Relaxed structures: AgIn2

One point defect at a time was put into AgIn2: Ag vacancy; O interstitial. The perfect cell has 24 atoms. Its lattice was held, and the atoms relaxed.

AgIn2 (Fm-3m), relaxed in r2SCAN:
{"group": "Fm-3m", "cell": {"a": 6.615}, "sites": [["Ag", "4a", 0, 0, 0], ["In", "8c", 0.25, 0.25, 0.25]]}

AgIn2 (Fm-3m), relaxed in PBEsol:
{"group": "Fm-3m", "cell": {"a": 6.566}, "sites": [["Ag", "4a", 0, 0, 0], ["In", "8c", 0.25, 0.25, 0.25]]}

AgIn2 (Fm-3m), relaxed in r2SCAN+rVV10:
{"group": "Fm-3m", "cell": {"a": 6.565}, "sites": [["Ag", "4a", 0, 0, 0], ["In", "8c", 0.25, 0.25, 0.25]]}

A neutral Ag vacancy in AgIn2 (Fm-3m), 24-atom cell, relaxed in r2SCAN:
{"group": "Fm-3m", "cell": {"a": 13.229}, "sites": [["Ag", "4b", 0, 0, 0.5], ["Ag", "24d", 0, 0.25, 0.25], ["In", "32f", 0.1194, 0.1194, 0.1194], ["In", "32f", 0.1249, 0.1249, 0.3751]]}

A neutral Ag vacancy in AgIn2 (Fm-3m), 24-atom cell, relaxed in PBEsol:
{"group": "Fm-3m", "cell": {"a": 13.133}, "sites": [["Ag", "4b", 0, 0, 0.5], ["Ag", "24d", 0, 0.25, 0.25], ["In", "32f", 0.1195, 0.1195, 0.1195], ["In", "32f", 0.1251, 0.1251, 0.3749]]}

A neutral Ag vacancy in AgIn2 (Fm-3m), 24-atom cell, relaxed in r2SCAN+rVV10:
{"group": "Fm-3m", "cell": {"a": 13.13}, "sites": [["Ag", "4b", 0, 0, 0.5], ["Ag", "24d", 0, 0.25, 0.25], ["In", "32f", 0.1191, 0.1191, 0.1191], ["In", "32f", 0.1251, 0.1251, 0.3749]]}

A neutral O interstitial in AgIn2 (Fm-3m), 24-atom cell, relaxed in r2SCAN:
25
Lattice="0 6.6146 6.6146 6.6146 0 6.6146 6.6146 6.6146 0" pbc="T T T"
In 4.924 4.968 1.661
In 1.724 1.757 1.853
Ag 6.544 3.332 3.298
O 1.738 2.801 3.829
In 1.724 4.777 4.873
In 4.884 4.991 4.898
In 8.174 4.959 4.929
In 4.752 8.333 4.911
In 5.124 1.598 5.032
In 8.625 7.946 5.299
Ag 6.448 6.776 6.468
Ag 9.765 3.408 6.67
Ag 0.196 6.546 6.699
Ag 10.055 9.875 6.704
In 4.917 5.124 8.121
In 8.037 5.068 8.176
In 11.604 8.112 8.271
In 4.884 8.346 8.254
In 8.174 8.315 8.285
In 8.357 11.522 8.337
Ag 9.765 6.575 9.836
Ag 12.828 10.052 9.807
Ag 10.055 13.155 9.984
In 8.252 8.287 11.572
In 11.604 11.588 11.748

A neutral O interstitial in AgIn2 (Fm-3m), 24-atom cell, relaxed in PBEsol:
25
Lattice="0 6.5663 6.5663 6.5663 0 6.5663 6.5663 6.5663 0" pbc="T T T"
In 4.878 4.93 1.651
In 1.694 1.712 1.794
Ag 6.497 3.303 3.279
O 1.79 2.822 3.759
In 1.694 4.787 4.869
In 8.127 4.91 4.898
In 4.857 4.95 4.879
In 4.765 8.261 4.887
In 5.049 1.601 4.981
In 8.527 7.908 5.24
Ag 6.428 6.694 6.454
Ag 9.72 3.356 6.608
Ag 0.132 6.511 6.637
Ag 9.946 9.824 6.649
In 8.027 5.013 8.135
In 4.887 5.056 8.092
In 11.494 8.087 8.21
In 8.127 8.249 8.238
In 4.857 8.269 8.197
In 8.257 11.453 8.261
Ag 9.72 6.54 9.791
Ag 12.79 9.963 9.751
Ag 9.946 13.065 9.89
In 8.188 8.212 11.502
In 11.494 11.504 11.627

A neutral O interstitial in AgIn2 (Fm-3m), 24-atom cell, relaxed in r2SCAN+rVV10:
25
Lattice="0 6.5648 6.5648 6.5648 0 6.5648 6.5648 6.5648 0" pbc="T T T"
In 4.873 4.928 1.652
In 1.707 1.724 1.822
Ag 6.484 3.301 3.278
O 1.777 2.804 3.776
In 1.707 4.758 4.856
In 8.103 4.924 4.892
In 4.839 4.953 4.863
In 4.725 8.278 4.866
In 5.078 1.58 5
In 8.55 7.896 5.249
Ag 6.396 6.729 6.415
Ag 9.689 3.377 6.61
Ag 0.189 6.489 6.656
Ag 9.976 9.8 6.659
In 7.985 5.033 8.112
In 4.888 5.081 8.064
In 11.519 8.053 8.215
In 4.839 8.282 8.191
In 8.103 8.252 8.221
In 8.29 11.426 8.283
Ag 12.761 9.975 9.734
Ag 9.689 6.534 9.768
Ag 9.976 13.05 9.909
In 8.184 8.221 11.488
In 11.519 11.494 11.657
